Crystal record: BaSrMgB2O6 (Cm)

This crystal was built from Ba2CaB2O6 (C2/m) by replacing 50% of the Ba by Sr in an ordered pattern, then replacing Ca by Mg.

Method
Our DFT code relaxed the cell in r2SCAN, with our DFT code's soft PAW datasets, plane waves to 500 eV, Gaussian smearing of 0.02 eV. That geometry also served for the hybrid HSE06 (Quantum ESPRESSO). A copy was also relaxed with PBEsol (our DFT code).

Computing times, on virtual CPUs of a shared AMD EPYC server
Method | k-points | One run
r2SCAN (our DFT code) | 5×5×4 | 60 s on 1 CPU
PBEsol (our DFT code) | 5×5×4 | 42 s on 1 CPU
r2SCAN+D3(BJ) (our DFT code) | 5×5×4 | 25 s on 1 CPU
mTASK (VASP) | 5×5×4 | not given
HSE06 (Quantum ESPRESSO) | 3×3×3 | not given
HISS (our DFT code) | 3×3×3 | 55 s on 1 CPU
HSE06+BSE (VASP) | 5×5×4 | not given
One run is the wall time to compute the 11-atom cell from scratch, at fixed geometry with those k-points, plus any analysis of its bands, orbitals and charges, which differs between methods. The time of a method with +BSE in its name includes its semilocal bands and screening, but not the run whose gap it borrows.

Properties
Property | r2SCAN | HSE06 | PBEsol
Band gap (eV) | 5.43 | 6.36 | 4.68
Formation energy (eV/atom) | −3.022 | n/a | −2.853
Volume per atom (Å³) | 11.98 | n/a | 11.80
Mean static permittivity | 11.2 | n/a | 11.9
Bulk modulus (GPa) | n/a | n/a | 96
Harmonic-mean electron mass (m_e) | 0.673 | n/a | 0.531

In r2SCAN the gap is direct; the valence edge is mainly O p. mTASK in the program VASP disagrees on the harmonic-mean electron mass, giving 1.207 m_e. r2SCAN+D3(BJ) in our DFT code disagrees on the harmonic-mean electron mass, giving 1.179 m_e. Excitons were added by the Bethe-Salpeter equation (HSE06+BSE, in VASP), on PBEsol bands moved rigidly to the gap of HSE06. The equation's k-mesh and limited bands can put its refractive index 5% off, or 10% near the absorption edge. HSE06's gap is often 1 to 3 eV too narrow in a wide-gap crystal, and about 1 eV in a thin film, which puts the excitons too low by as much, and an index up to 15% too high. In HSE06+BSE, the mean refractive index at 589 nm is 1.88.

Stability
At 0 K, r2SCAN finds no imaginary vibration at the zone centre.

Structure
The crystal is monoclinic (Cm). Its primitive cell in extended XYZ format, in Å:
11
Lattice="4.6144 -2.6111 0.0755 4.6144 2.6111 0.0755 -3.0258 0 5.4182" pbc="T T T"
B 3.267 0 1.305
B 2.958 0 4.242
O 1.944 0 0.916
O 4.318 0 4.481
O 3.941 -1.202 1.467
O 2.254 1.187 4.139
O 2.254 -1.187 4.139
O 3.941 1.202 1.467
Mg 9.221 0 0.152
Sr -0.125 0 3.787
Ba 6.27 0 1.902

Ba has 8 O at 2.66 to 2.78 Å; Mg has 6 O at 2.08 to 2.17 Å.